Relaxed structures from a DFT study of La on C's site in SiC (F-43m)

They can include metastable forms and reference structures, such as a clean host or a free molecule. Learned potentials proposed many of the starting structures, and made any amorphous part.

A periodic cell (C35LaSi36, charge +1), relaxed in r2SCAN:
72
Lattice="0 -4.3567 8.7134 8.7134 0 4.3567 -4.3567 8.7134 0" pbc="T T T"
C -1.2 3.367 1.003
La 1.633 1.36 1.444
Si -2.251 4.407 2.157
Si 0.039 6.474 2.17
Si -0.452 2.577 2.47
Si 2.684 -0.594 2.731
C 3.251 5.443 3.24
C 1.108 7.602 3.248
C 1.028 -1.131 3.303
C -1.133 1.073 3.286
C 3.34 1.073 3.321
C 1.104 3.284 3.252
C -1.117 5.437 3.256
Si 6.508 2.19 4.318
Si 4.333 4.37 4.33
Si 2.158 6.504 4.339
Si -0.024 0.014 4.36
Si 4.427 -0.022 4.395
Si 2.184 2.189 4.368
Si -0.044 4.344 4.355
Si -2.204 6.475 4.411
C 3.251 -1.091 5.442
C 1.067 1.124 5.403
C -1.119 3.27 5.449
C 3.258 3.284 5.421
C 1.06 5.427 5.417
C 5.391 5.481 5.429
C 3.194 7.579 5.434
C 5.464 1.107 5.454
C -3.305 5.421 5.462
Si -0.048 -2.176 6.507
Si 6.538 -0.003 6.514
Si 2.165 0.065 6.474
Si -0.031 2.197 6.521
Si 4.348 2.208 6.512
Si -2.223 4.331 6.537
Si 2.157 4.357 6.519
Si 0.023 6.538 6.509
Si 4.307 6.537 6.515
C 1.008 -1.022 7.537
C 5.461 -1.089 7.595
C -1.121 1.108 7.594
C 3.253 1.132 7.583
C -3.301 3.218 7.573
C 1.064 3.269 7.604
C 5.411 3.286 7.608
C -1.101 5.405 7.607
C 3.241 5.442 7.609
Si 2.602 -1.673 8.142
Si 4.382 0.041 8.646
Si 6.525 -2.173 8.687
Si -0.042 0.037 8.672
Si -2.222 2.175 8.69
Si 2.166 2.196 8.678
Si 6.494 2.207 8.72
Si -0.005 4.35 8.704
Si 4.32 4.352 8.698
C 5.426 -3.274 9.768
C 7.594 -1.079 9.778
C 3.307 -1.05 9.769
C 1.092 1.069 9.762
C 5.42 1.096 9.774
C -1.078 3.223 9.779
C 3.241 3.261 9.778
Si 4.401 -2.179 10.869
Si 2.188 0.036 10.858
Si 6.51 0.014 10.864
Si 4.33 2.167 10.854
Si 2.153 4.348 10.853
C 7.547 -3.25 11.911
C 5.424 -1.071 11.958
Si 4.201 4.261 12.94

A periodic cell (C35LaSi36, atomic moments summing to 0.5 μB), relaxed in r2SCAN:
72
Lattice="0 -4.3567 8.7134 8.7134 0 4.3567 -4.3567 8.7134 0" pbc="T T T"
C -1.162 3.346 1.02
La 0.73 0.588 1.474
Si -2.225 4.395 2.177
Si 0.038 6.486 2.164
Si -0.417 2.68 2.565
Si 2.746 -0.493 2.684
C 3.264 5.418 3.244
C 1.073 7.629 3.244
C 1.091 -1.138 3.331
C -1.102 1.09 3.286
C 3.314 1.138 3.31
C 1.138 3.317 3.304
C -1.09 5.437 3.262
Si 6.507 2.21 4.332
Si 4.344 4.361 4.338
Si 2.15 6.502 4.317
Si 0.007 0.01 4.403
Si 4.408 -0.002 4.403
Si -2.194 2.225 4.362
Si 2.187 2.204 4.369
Si -0.008 4.379 4.39
Si -2.158 6.5 4.412
C 1.095 1.119 5.432
C 3.27 3.286 5.446
C 1.082 5.464 5.447
C 5.417 5.478 5.433
C 3.206 7.586 5.45
C 3.279 -1.079 5.47
C 5.47 1.122 5.463
C -1.1 3.283 5.46
C -3.288 5.429 5.46
Si -0.003 -2.152 6.514
Si 4.377 -2.162 6.531
Si 2.183 0.024 6.517
Si 6.498 0.009 6.537
Si -0.013 2.201 6.528
Si 4.346 2.205 6.541
Si -2.177 4.372 6.537
Si 2.168 4.368 6.527
Si 4.342 6.509 6.537
C 5.448 -1.072 7.624
C 1.074 -1.038 7.559
C -1.098 1.107 7.606
C 3.269 1.097 7.606
C -3.247 3.255 7.596
C 1.08 3.273 7.608
C 5.416 3.292 7.618
C -1.067 5.462 7.575
C 3.247 5.463 7.624
Si 2.243 -2.074 8.611
Si 6.523 -2.16 8.704
Si -0.003 0.015 8.675
Si 4.37 0.028 8.699
Si -2.193 2.177 8.702
Si 2.175 2.184 8.679
Si -0.013 4.375 8.673
Si 4.331 4.366 8.699
C 5.406 -3.253 9.76
C 3.306 -1.054 9.78
C 7.61 -1.076 9.789
C 1.11 1.062 9.775
C 5.453 1.109 9.781
C -1.056 3.233 9.754
C 3.246 3.271 9.755
Si 2.128 4.355 10.825
Si 4.357 -2.155 10.864
Si 2.198 -0.014 10.865
Si 6.527 0.022 10.879
Si 4.328 2.165 10.851
C 7.557 -3.2 11.909
C 5.433 -1.069 11.961
Si 3.822 3.89 12.508

A periodic cell (C71LaSi72, charge +1), relaxed in r2SCAN:
144
Lattice="-8.7134 -6.535 6.535 -8.7134 -6.535 -6.535 8.7134 -6.535 6.535" pbc="T T T"
Si -5.962 -7.126 -3.854
C -9.791 -9.801 -3.26
C -7.621 -7.652 -3.226
C -5.366 -5.468 -3.162
Si -8.716 -10.898 -2.169
Si -10.883 -8.712 -2.176
Si -6.513 -8.774 -2.105
Si -4.275 -6.565 -2.086
Si -8.702 -6.53 -2.13
C -9.807 -11.975 -1.075
C -5.432 -11.984 -1.075
C -11.975 -9.802 -1.088
C -7.628 -9.829 -1.06
C -3.261 -9.805 -1.085
C -9.797 -7.629 -1.081
C -3.23 -5.434 -1.05
C -5.435 -7.638 -1.044
Si -4.344 -13.075 0.007
Si -8.716 -13.046 0.025
Si -10.89 -10.885 0.005
Si -6.524 -10.906 0.018
Si -2.181 -10.903 -0.007
Si -8.712 -8.721 0.016
Si -4.347 -8.729 0.019
Si -6.529 -6.546 0.034
Si -2.149 -6.523 0.016
Si -4.35 -4.358 0.025
Si -2.185 -2.196 0.001
C -9.805 -14.152 1.095
C -5.434 -14.152 1.098
C -11.978 -11.986 1.097
C -7.621 -11.972 1.099
C -3.254 -11.98 1.098
C -9.805 -9.804 1.097
C -5.434 -9.816 1.096
C -1.142 -9.733 1.051
C -7.62 -7.639 1.101
C -3.29 -7.584 1.082
C 1.089 -7.622 1.096
C -5.455 -5.437 1.098
C -1.062 -5.439 1.093
C -3.268 -3.279 1.096
C 1.101 -3.265 1.097
C -1.119 -1.128 1.092
La 1.313 -11.758 1.848
Si -8.716 -15.239 2.182
Si -4.345 -15.247 2.178
Si -10.877 -13.07 2.19
Si -6.529 -13.057 2.174
Si -2.178 -13.081 2.172
Si -13.04 -10.903 2.193
Si -8.709 -10.891 2.182
Si -4.355 -10.899 2.186
Si -10.892 -8.717 2.183
Si -6.525 -8.728 2.181
Si 2.17 -8.686 2.191
Si -2.248 -8.627 2.188
Si -8.706 -6.55 2.19
Si -4.367 -6.515 2.182
Si 0.009 -6.519 2.189
Si -2.157 -4.353 2.171
Si 2.179 -4.368 2.185
Si -0.003 -2.187 2.17
Si -0.581 -10.324 2.678
C -7.625 -14.129 3.243
C -3.242 -5.438 3.242
C -5.438 -16.326 3.263
C -11.942 -14.176 3.283
C -3.258 -14.159 3.275
C -9.803 -11.973 3.271
C -5.435 -11.987 3.273
C -1.113 -11.981 3.312
C -11.984 -9.804 3.279
C -7.616 -9.819 3.261
C -3.286 -9.793 3.278
C -9.801 -7.636 3.27
C -5.439 -7.63 3.257
C -1.093 -7.589 3.283
C 3.267 -7.629 3.278
C 1.096 -5.445 3.283
C 3.281 -3.297 3.279
C 1.071 -9.726 3.37
Si -6.533 -15.203 4.314
Si -8.705 -8.734 4.345
Si -6.527 -6.554 4.34
Si -4.312 -4.348 4.314
Si -10.864 -15.265 4.37
Si -8.709 -13.06 4.351
Si -4.355 -13.08 4.361
Si -10.879 -10.889 4.367
Si -6.528 -10.897 4.354
Si -2.235 -10.876 4.432
Si -4.37 -8.706 4.367
Si 4.359 -8.713 4.366
Si -0.022 -8.637 4.449
Si -2.184 -6.51 4.366
Si 2.186 -6.525 4.373
Si 4.374 -4.379 4.369
Si 2.189 -10.884 4.455
C -7.655 -16.262 5.358
C -5.449 -14.161 5.449
C -9.796 -14.149 5.447
C -7.618 -11.98 5.444
C -9.794 -9.805 5.449
C -7.602 -7.666 5.407
C -3.258 -7.627 5.446
C 5.448 -7.63 5.449
C -5.361 -5.479 5.354
C -3.285 -11.999 5.474
C 1.093 -11.983 5.486
C -5.44 -9.811 5.451
C -1.094 -9.797 5.491
C 3.28 -9.789 5.475
C 1.099 -7.585 5.49
Si -6.408 -17.308 6.217
Si -8.78 -6.608 6.434
Si -4.365 -15.26 6.531
Si -8.704 -15.221 6.521
Si -6.535 -13.068 6.531
Si -2.179 -13.084 6.55
Si -8.701 -10.889 6.532
Si -4.369 -10.905 6.546
Si -6.536 -8.728 6.527
Si -4.328 -6.531 6.522
Si -0.001 -10.89 6.569
Si -2.181 -8.706 6.554
Si 2.183 -8.699 6.562
C -5.475 -16.371 7.628
C -3.276 -14.173 7.629
C -5.455 -11.988 7.629
C -1.079 -12.003 7.634
C -3.235 -9.847 7.619
C 1.09 -9.794 7.637
C -5.372 -7.685 7.588
Si -4.362 -13.074 8.713
Si -2.162 -10.921 8.72
Si 2.178 -10.884 8.723
Si -4.269 -8.796 8.724
C -3.274 -11.995 9.794
C 1.094 -11.984 9.809
C -1.089 -9.809 9.792
Si -2.188 -13.081 10.88
Si -0.012 -10.895 10.876
C -1.125 -11.972 11.94

A periodic cell (C71LaSi72, charge +3), relaxed in r2SCAN:
144
Lattice="-8.7134 -6.535 6.535 -8.7134 -6.535 -6.535 8.7134 -6.535 6.535" pbc="T T T"
Si -6.014 -7.146 -3.756
C -7.651 -7.696 -3.2
C -5.355 -5.477 -3.227
Si -10.863 -8.701 -2.194
Si -8.715 -6.54 -2.154
Si -6.536 -8.813 -2.082
Si -4.256 -6.565 -2.103
C -11.928 -9.792 -1.103
C -3.282 -9.797 -1.099
C -9.792 -7.624 -1.084
C -5.436 -7.639 -1.064
C -3.227 -5.437 -1.06
C -7.639 -9.848 -1.049
Si -10.847 -10.884 -0.01
Si -6.528 -10.914 0.018
Si -2.226 -10.877 -0.018
Si -8.709 -8.716 0.014
Si -4.352 -8.725 0.018
Si -6.531 -6.544 0.013
Si -2.155 -6.534 0.018
Si -4.36 -4.369 0.001
Si -2.215 -2.213 -0.008
La -15.423 -11.979 1.084
C -11.928 -11.983 1.087
C -7.622 -11.983 1.088
C -3.271 -11.983 1.087
C -9.791 -9.799 1.098
C -5.446 -9.806 1.098
C -1.154 -9.757 1.05
C -7.615 -7.629 1.094
C -3.28 -7.609 1.089
C 1.099 -7.63 1.078
C -5.449 -5.448 1.088
C -1.061 -5.448 1.088
C -3.28 -3.287 1.087
C 1.1 -3.266 1.096
C -1.154 -1.139 1.126
Si 2.187 -8.705 2.148
Si -10.848 -13.081 2.186
Si -6.528 -13.052 2.157
Si -2.227 -13.089 2.193
Si -12.956 -10.886 2.186
Si -8.701 -10.883 2.186
Si -4.36 -10.891 2.181
Si -0.287 -10.83 2.238
Si -10.864 -8.704 2.181
Si -6.53 -8.711 2.187
Si -2.215 -8.681 2.184
Si -8.697 -6.537 2.176
Si -4.36 -6.527 2.175
Si 0.015 -6.536 2.177
Si -2.154 -4.362 2.157
Si 2.182 -4.373 2.181
Si -0.002 -2.208 2.179
C -7.639 -14.117 3.224
C 1.094 -9.896 3.176
C -3.227 -5.458 3.235
C -11.928 -14.174 3.279
C -3.282 -14.17 3.274
C -9.791 -11.972 3.271
C -5.445 -11.975 3.264
C -1.152 -12.02 3.312
C -11.954 -9.789 3.282
C -7.616 -9.781 3.291
C -3.272 -9.8 3.27
C -9.787 -7.612 3.276
C -5.446 -7.613 3.284
C -1.074 -7.638 3.252
C 3.268 -7.642 3.254
C 1.098 -5.453 3.267
C -1.08 -3.277 3.264
C 3.278 -3.293 3.273
Si -6.537 -15.153 4.257
Si -4.351 -13.054 4.347
Si -0.001 -8.735 4.335
Si -6.526 -6.504 4.347
Si -2.151 -6.541 4.344
Si 2.184 -6.544 4.35
Si -4.256 -4.33 4.278
Si -10.863 -15.265 4.37
Si -8.71 -13.056 4.356
Si -10.864 -10.89 4.367
Si -6.53 -10.887 4.361
Si -2.213 -10.888 4.388
Si 2.188 -10.927 4.364
Si -8.715 -8.694 4.375
Si -4.36 -8.712 4.358
Si 4.353 -8.719 4.352
Si 0.004 -4.375 4.355
Si 4.362 -4.377 4.363
C -7.652 -16.269 5.375
C -9.794 -14.154 5.447
C -5.437 -14.138 5.438
C -7.616 -11.977 5.443
C 1.1 -11.994 5.441
C -1.074 -9.818 5.433
C 3.268 -9.818 5.427
C -3.24 -7.642 5.429
C 1.098 -7.649 5.42
C 5.441 -7.63 5.439
C -1.077 -5.459 5.44
C 3.269 -5.456 5.446
C -5.353 -5.419 5.402
C -3.277 -11.982 5.458
C -9.788 -9.792 5.458
C -5.446 -9.788 5.456
C -7.619 -7.534 5.535
Si -6.016 -16.821 5.934
Si -8.716 -15.223 6.531
Si -4.256 -15.174 6.509
Si -6.532 -13.057 6.529
Si -2.153 -13.051 6.535
Si -8.699 -10.895 6.533
Si -4.36 -10.898 6.541
Si 0.016 -10.893 6.534
Si -2.151 -8.727 6.53
Si 2.184 -8.72 6.524
Si 8.425 -6.601 6.472
Si -4.243 -6.546 6.525
Si 0.012 -6.547 6.524
Si 4.353 -6.54 6.529
Si -6.526 -8.724 6.563
C -5.353 -16.296 7.601
C -3.226 -14.127 7.633
C -5.448 -11.983 7.623
C -1.059 -11.983 7.622
C -3.226 -9.839 7.612
C 1.099 -9.801 7.616
C -5.353 -7.67 7.646
C -1.078 -7.631 7.613
C 3.267 -7.625 7.612
Si -4.359 -13.068 8.704
Si -2.152 -10.914 8.71
Si 2.183 -10.887 8.697
Si -4.255 -8.791 8.736
Si 0.005 -8.715 8.696
Si 4.361 -8.705 8.693
C -3.277 -11.983 9.787
C 1.1 -11.972 9.804
C -1.079 -9.806 9.793
C 3.277 -9.792 9.775
Si -2.212 -13.077 10.857
Si -0.001 -10.89 10.864
C -1.152 -11.945 11.933

A periodic cell (C71LaSi72, atomic moments summing to 0.5 μB), relaxed in r2SCAN:
144
Lattice="-8.7134 -6.535 6.535 -8.7134 -6.535 -6.535 8.7134 -6.535 6.535" pbc="T T T"
Si -5.958 -7.129 -3.835
C -9.795 -9.804 -3.262
C -7.635 -7.656 -3.227
C -5.366 -5.454 -3.166
Si -8.714 -10.894 -2.17
Si -10.883 -8.71 -2.179
Si -6.505 -8.767 -2.121
Si -4.289 -6.581 -2.101
Si -8.707 -6.534 -2.138
C -9.807 -11.971 -1.075
C -5.436 -11.988 -1.075
C -11.975 -9.801 -1.092
C -7.626 -9.825 -1.063
C -3.261 -9.808 -1.085
C -9.8 -7.629 -1.08
C -3.237 -5.442 -1.055
C -5.435 -7.644 -1.031
Si -4.346 -13.073 0.006
Si -8.717 -13.048 0.02
Si -10.892 -10.885 0.004
Si -6.527 -10.904 0.013
Si -2.174 -10.903 -0.007
Si -8.712 -8.721 0.012
Si -4.344 -8.731 0.025
Si -6.529 -6.55 0.032
Si -2.155 -6.528 0.016
Si -4.35 -4.363 0.021
Si -2.188 -2.196 -0.002
C -1.127 -9.747 1.046
C -5.436 -14.15 1.096
C -9.805 -14.148 1.094
C -11.98 -11.984 1.096
C -7.623 -11.972 1.096
C -3.254 -11.98 1.097
C -9.807 -9.803 1.095
C -5.438 -9.818 1.095
C -7.623 -7.638 1.101
C -3.282 -7.594 1.089
C 1.087 -7.621 1.096
C -5.455 -5.439 1.097
C -1.066 -5.439 1.089
C -3.272 -3.279 1.091
C 1.099 -3.264 1.096
C -1.127 -1.135 1.089
La 1.332 -11.731 1.841
Si -8.718 -15.239 2.177
Si -10.878 -13.071 2.191
Si -6.531 -13.056 2.171
Si -2.176 -13.082 2.172
Si -13.041 -10.9 2.193
Si -8.711 -10.89 2.18
Si -4.359 -10.899 2.186
Si -10.893 -8.716 2.181
Si -6.528 -8.729 2.179
Si 2.17 -8.685 2.193
Si -2.233 -8.646 2.204
Si -8.71 -6.548 2.186
Si -4.364 -6.519 2.18
Si 0.001 -6.516 2.19
Si -2.159 -4.353 2.167
Si 2.181 -4.37 2.186
Si -0.005 -2.184 2.171
Si -0.591 -10.318 2.703
C -7.629 -14.126 3.238
C -3.244 -5.435 3.238
C -5.44 -16.324 3.256
C -11.925 -14.177 3.286
C -3.262 -14.159 3.273
C -9.803 -11.971 3.27
C -5.44 -11.987 3.271
C -1.116 -11.996 3.311
C -11.982 -9.801 3.278
C -7.618 -9.82 3.259
C -3.308 -9.793 3.279
C -9.802 -7.635 3.267
C -5.444 -7.628 3.254
C -1.098 -7.571 3.285
C 3.268 -7.625 3.277
C 1.093 -5.445 3.28
C 3.281 -3.317 3.281
C 1.082 -9.724 3.371
Si -6.534 -15.199 4.306
Si -8.708 -8.733 4.342
Si -6.53 -6.553 4.339
Si -4.312 -4.346 4.308
Si -10.861 -15.265 4.369
Si -8.711 -13.059 4.352
Si -4.354 -13.074 4.359
Si -10.884 -10.893 4.368
Si -6.529 -10.896 4.355
Si -2.228 -10.866 4.417
Si -4.377 -8.706 4.367
Si 4.358 -8.711 4.365
Si -0.038 -8.645 4.435
Si -2.186 -6.505 4.365
Si 2.18 -6.526 4.372
Si 4.373 -4.383 4.368
Si 2.191 -10.881 4.453
C -7.653 -16.253 5.347
C -5.356 -5.475 5.347
C -5.45 -14.157 5.443
C -9.794 -14.149 5.449
C -7.619 -11.98 5.445
C -9.796 -9.806 5.446
C -7.609 -7.666 5.402
C -3.26 -7.625 5.444
C 5.446 -7.628 5.447
C -3.286 -11.991 5.471
C 1.091 -11.984 5.484
C -5.447 -9.81 5.453
C -1.101 -9.794 5.503
C 3.281 -9.787 5.476
C 1.093 -7.59 5.484
Si -6.399 -17.294 6.2
Si -8.775 -6.605 6.447
Si -4.367 -15.257 6.526
Si -8.706 -15.226 6.522
Si -6.535 -13.068 6.531
Si -2.182 -13.079 6.545
Si -8.704 -10.889 6.532
Si -4.37 -10.899 6.548
Si -6.538 -8.719 6.527
Si -4.334 -6.532 6.52
Si -0.006 -10.887 6.567
Si -2.186 -8.706 6.56
Si 2.18 -8.697 6.557
C -5.471 -16.362 7.623
C -3.277 -14.171 7.625
C -5.456 -11.989 7.627
C -1.083 -12 7.632
C -3.248 -9.836 7.627
C 1.09 -9.794 7.634
C -5.387 -7.668 7.58
Si -4.362 -13.073 8.71
Si -2.169 -10.915 8.716
Si 2.178 -10.884 8.718
Si -4.291 -8.776 8.741
Si 4.366 -8.709 8.709
C -3.272 -11.997 9.792
C 1.092 -11.983 9.806
C -1.088 -9.81 9.79
Si -2.186 -13.08 10.879
Si -0.014 -10.895 10.876
C -1.125 -11.975 11.938

A periodic cell (C71LaSi72, charge +2, atomic moments summing to 0.6 μB), relaxed in r2SCAN:
144
Lattice="-8.7134 -6.535 6.535 -8.7134 -6.535 -6.535 8.7134 -6.535 6.535" pbc="T T T"
C -9.765 -7.592 -5.447
Si -5.933 -7.141 -3.841
C -9.788 -9.791 -3.263
C -7.604 -7.666 -3.196
C -5.394 -5.468 -3.183
Si -8.715 -10.897 -2.169
Si -10.887 -8.713 -2.175
Si -6.513 -8.786 -2.089
Si -4.278 -6.558 -2.085
Si -8.713 -6.539 -2.094
C -9.809 -11.974 -1.079
C -5.435 -11.988 -1.079
C -11.982 -9.803 -1.089
C -7.629 -9.836 -1.053
C -3.265 -9.804 -1.09
C -9.807 -7.636 -1.07
C -3.233 -5.428 -1.054
C -5.434 -7.635 -1.044
Si -8.719 -13.047 0.021
Si -10.895 -10.887 0.004
Si -6.525 -10.914 0.02
Si -2.193 -10.898 -0.012
Si -8.713 -8.727 0.022
Si -4.348 -8.728 0.017
Si -6.525 -6.542 0.036
Si -2.151 -6.522 0.012
Si -4.341 -4.345 0.022
Si -2.164 -2.171 -0.005
C -5.435 -14.153 1.097
C -9.809 -14.147 1.092
C -11.985 -11.986 1.095
C -7.622 -11.98 1.099
C -3.257 -11.977 1.094
C -9.808 -9.809 1.096
C -5.434 -9.816 1.093
C -1.149 -9.738 1.051
C -7.619 -7.637 1.098
C -3.293 -7.58 1.076
C 1.083 -7.625 1.093
C -5.448 -5.426 1.096
C -1.067 -5.438 1.092
C -3.248 -3.254 1.094
C 1.1 -3.265 1.094
La 1.135 -11.939 1.915
Si -8.72 -15.235 2.176
Si -4.343 -15.239 2.178
Si -10.882 -13.066 2.186
Si -6.532 -13.062 2.176
Si -2.183 -13.058 2.178
Si -13.057 -10.908 2.181
Si -8.712 -10.897 2.177
Si -4.36 -10.898 2.186
Si -10.9 -8.724 2.179
Si -6.525 -8.729 2.175
Si 2.162 -8.7 2.18
Si -2.261 -8.621 2.184
Si -8.709 -6.55 2.183
Si -4.365 -6.509 2.177
Si 0.006 -6.52 2.186
Si 2.177 -4.371 2.185
Si -2.156 -4.348 2.172
Si 0.018 -2.188 2.176
Si -0.602 -10.292 2.692
C -7.629 -14.136 3.248
C -5.435 -7.628 3.247
C -3.247 -5.434 3.246
C -5.438 -16.324 3.262
C -11.952 -14.172 3.279
C -3.25 -14.153 3.272
C -9.806 -11.973 3.271
C -5.437 -11.989 3.271
C -1.126 -11.964 3.339
C -11.993 -9.81 3.273
C -7.614 -9.824 3.251
C -3.289 -9.792 3.278
C -9.806 -7.638 3.263
C -1.095 -7.594 3.28
C 3.258 -7.636 3.273
C 1.092 -5.446 3.28
C 3.278 -3.296 3.279
C 1.068 -9.751 3.351
Si -6.536 -15.21 4.317
Si -8.708 -8.748 4.322
Si -6.519 -6.55 4.318
Si -4.322 -4.346 4.319
Si -10.87 -15.261 4.365
Si -8.713 -13.061 4.351
Si -4.359 -13.079 4.361
Si -10.884 -10.886 4.362
Si -6.53 -10.901 4.351
Si -2.248 -10.872 4.446
Si -4.372 -8.703 4.365
Si 4.357 -8.714 4.361
Si -0.019 -8.637 4.449
Si -2.187 -6.511 4.366
Si 2.183 -6.528 4.367
Si 4.37 -4.381 4.366
Si 2.186 -10.884 4.452
C -7.655 -16.28 5.368
C -9.799 -14.151 5.445
C -5.453 -14.166 5.447
C -7.622 -11.981 5.443
C -9.792 -9.798 5.446
C -5.443 -9.811 5.445
C -7.591 -7.676 5.378
C -3.265 -7.623 5.444
C 5.451 -7.625 5.446
C -5.386 -5.474 5.368
C -3.294 -12 5.478
C 1.092 -11.981 5.489
C -1.096 -9.793 5.491
C 3.279 -9.788 5.47
C 1.098 -7.588 5.486
Si -6.463 -17.354 6.268
Si -8.777 -6.604 6.303
Si -4.37 -15.262 6.53
Si -8.708 -15.224 6.521
Si -6.54 -13.071 6.529
Si -8.703 -10.891 6.53
Si -4.377 -10.906 6.546
Si -6.534 -8.737 6.522
Si -4.335 -6.529 6.522
Si 4.365 -6.54 6.539
Si -2.189 -13.085 6.554
Si -0.006 -10.887 6.571
Si -2.183 -8.7 6.552
Si 2.181 -8.698 6.559
C -5.494 -16.385 7.624
C -3.285 -14.177 7.629
C -5.462 -11.989 7.627
C -1.084 -12.003 7.631
C -3.238 -9.848 7.611
C 1.087 -9.791 7.634
C -5.38 -7.687 7.587
Si -4.374 -13.079 8.708
Si -2.167 -10.92 8.712
Si 2.178 -10.878 8.717
Si -4.267 -8.806 8.719
C -3.282 -11.995 9.784
C 1.092 -11.982 9.799
C -1.096 -9.803 9.782
Si -2.204 -13.081 10.859
Si -0.013 -10.882 10.854
C -1.138 -11.956 11.912

A periodic cell (C71LaSi72, charge +5), relaxed in r2SCAN:
144
Lattice="-8.7134 -6.535 6.535 -8.7134 -6.535 -6.535 8.7134 -6.535 6.535" pbc="T T T"
C -9.803 -7.63 -5.418
Si -6.001 -7.089 -3.809
C -5.439 -5.435 -3.263
C -7.646 -7.641 -3.249
Si -4.352 -10.905 -2.162
Si -10.87 -8.702 -2.189
Si -6.521 -8.79 -2.098
Si -4.284 -6.561 -2.109
Si -8.703 -6.534 -2.132
C -9.802 -11.983 -1.085
C -5.442 -11.983 -1.083
C -11.957 -9.796 -1.093
C -7.639 -9.828 -1.064
C -3.262 -9.804 -1.086
C -9.796 -7.622 -1.087
C -5.441 -7.631 -1.066
C -3.249 -5.434 -1.071
Si -13.022 -13.067 0.008
Si -8.713 -13.063 0.008
Si -10.87 -10.89 0.001
Si -6.529 -10.905 0.015
Si -2.216 -10.896 0.005
Si -8.714 -8.716 0.011
Si -4.354 -8.727 0.015
Si 0.004 -8.669 0.002
Si -6.535 -6.54 0.021
Si -2.163 -6.531 0.009
Si -4.367 -4.363 0.005
Si -2.234 -2.241 -0.022
C -11.966 -11.983 1.092
C -7.623 -11.982 1.091
C -3.271 -11.981 1.091
C -9.8 -9.803 1.092
C -5.442 -9.805 1.095
C -1.101 -9.788 1.06
C -7.622 -7.631 1.093
C -3.28 -7.607 1.083
C 1.092 -7.618 1.09
C -5.449 -5.444 1.092
C -1.082 -5.446 1.092
C -3.277 -3.283 1.1
C 1.094 -3.279 1.094
La 1.295 -12.059 1.15
Si -4.352 -15.236 2.169
Si -10.867 -13.073 2.182
Si -6.531 -13.059 2.168
Si -2.214 -13.065 2.174
Si -13.022 -10.9 2.176
Si -8.712 -10.899 2.173
Si -4.368 -10.891 2.183
Si -10.889 -8.725 2.171
Si -6.529 -8.715 2.175
Si -2.239 -8.651 2.202
Si 2.178 -8.673 2.172
Si -8.707 -6.539 2.168
Si -4.368 -6.527 2.178
Si 0.005 -6.522 2.184
Si -2.164 -4.361 2.175
Si 2.18 -4.378 2.184
Si 0.008 -2.224 2.18
Si -0.448 -10.451 2.603
C -7.639 -14.137 3.248
C -11.954 -14.168 3.273
C -3.26 -14.157 3.267
C -9.801 -11.977 3.267
C -5.443 -11.982 3.267
C -1.086 -12.004 3.271
C -11.983 -9.805 3.268
C -7.608 -9.814 3.26
C -3.279 -9.796 3.275
C 1.112 -9.811 3.26
C -9.802 -7.629 3.257
C -5.446 -7.62 3.273
C -1.088 -7.616 3.272
C 3.267 -7.626 3.265
C -3.254 -5.456 3.258
C 1.091 -5.449 3.274
C -1.083 -3.271 3.267
C 3.271 -3.287 3.273
Si -6.522 -15.176 4.285
Si -4.352 -13.06 4.344
Si -10.889 -10.901 4.347
Si -8.731 -8.773 4.301
Si 4.342 -8.725 4.347
Si -6.538 -6.527 4.319
Si -4.291 -4.329 4.299
Si -10.869 -15.261 4.37
Si -8.716 -13.059 4.356
Si -6.529 -10.901 4.358
Si -2.233 -10.866 4.418
Si 2.178 -10.901 4.4
Si -4.371 -8.703 4.37
Si -0.018 -8.658 4.418
Si -2.176 -6.526 4.371
Si 2.185 -6.528 4.359
Si -0.002 -4.37 4.361
C -9.81 -18.49 5.435
C -7.652 -16.317 5.427
C -5.442 -14.148 5.444
C -7.622 -11.982 5.443
C -9.8 -9.815 5.447
C 3.266 -9.807 5.445
C -3.268 -7.624 5.449
C 5.434 -7.632 5.442
C -9.798 -14.156 5.45
C -3.274 -11.992 5.457
C 1.094 -11.983 5.457
C -5.445 -9.803 5.451
C -1.087 -9.8 5.461
C -7.601 -7.617 5.457
C 1.105 -7.614 5.457
C -5.447 -5.461 5.454
Si -6.061 -16.92 6.038
Si -9.167 -6.97 6.096
Si -4.289 -15.188 6.513
Si -6.536 -13.056 6.532
Si -2.161 -13.063 6.539
Si -8.707 -10.908 6.534
Si -4.364 -10.898 6.541
Si -6.534 -8.759 6.545
Si -2.174 -8.704 6.545
Si 2.183 -8.713 6.543
Si 4.346 -6.538 6.536
Si 0.005 -10.89 6.551
C -5.44 -16.34 7.645
C -3.252 -14.143 7.636
C -5.447 -11.984 7.622
C -1.08 -11.984 7.627
C -3.247 -9.824 7.614
C 1.091 -9.798 7.625
C -5.434 -7.631 7.609
C -1.086 -7.624 7.623
C 3.27 -7.623 7.624
Si -4.366 -13.065 8.71
Si -2.161 -10.902 8.711
Si 2.178 -10.886 8.7
Si -4.284 -8.785 8.736
Si -0.002 -8.711 8.706
C -3.277 -11.971 9.791
C 1.093 -11.979 9.797
C -1.084 -9.807 9.801
C 3.272 -9.796 9.789
Si -2.237 -13.094 10.831
Si 0.006 -10.893 10.849
